Crystal record: La2NiCdO6 (R3)

La2NiCdO6 was modelled from La2NiZnO6 (R-3) by replacing Zn by Cd, then rearranging the Cd and La atoms into a pattern of space group R3.

How was it computed?
Structure relaxed by r2SCAN in the program VASP. Also run on that structure: the hybrid PBE0 (VASP). Relaxed separately: PBEsol (Quantum ESPRESSO).

Computing times, on virtual CPUs of a shared Intel Xeon server
Method | k-points | One run
r2SCAN (VASP) | 4×4×4 | not given
PBEsol (Quantum ESPRESSO) | 4×4×4 | 5.5 min on 16 CPUs
PBE0 (VASP) | 3×3×3 | not given
One run is the wall time to compute the 20-atom cell from scratch, at fixed geometry with those k-points, plus any analysis of its bands, orbitals and charges, which differs between methods.

The PBE0 k-mesh misses a band edge, which was reached by a step of 0.12 eV along the r2SCAN bands. The properties listed below are for a state with no moment on Ni.

What does the calculation predict?
Property | r2SCAN | PBE0 | PBEsol
Band gap (eV) | 1.55 | 3.34 | 1.19
Formation energy (eV/atom) | −2.370 | n/a | −2.135
Volume per atom (Å³) | 12.98 | n/a | 12.70
Harmonic-mean electron mass (m_e) | 1.346 | n/a | n/a

In r2SCAN the gap is indirect; the valence edge is mainly O p; the conduction edge is mainly Ni d and O p.

What is known of its stability?
At 0 K, the machine-learned potential PET-MAD-S 1.6+D3(BJ) finds no imaginary vibration in a supercell of 80 atoms. In r2SCAN another ordering, of space group R-3, lies 84 meV/atom lower.

Where are the atoms?
The crystal is trigonal, R3 (No. 146, hexagonal axes), with a = 5.798 Å, c = 26.757 Å. Its sites are O 9b (0.0737, 0.3796, 0.2054), 9b (0.2945, 0.0691, 0.0406), 9b (0.3579, 0.2624, 0.2957), 9b (0.0678, 0.6390, 0.1232); Ni 3a (0, 0, 0.0010), 3a (0, 0, 0.4984); Cd 3a (0, 0, 0.2455), 3a (0, 0, 0.8919); La 3a (0, 0, 0.7568), 3a (0, 0, 0.3710), 3a (0, 0, 0.1252), 3a (0, 0, 0.6152).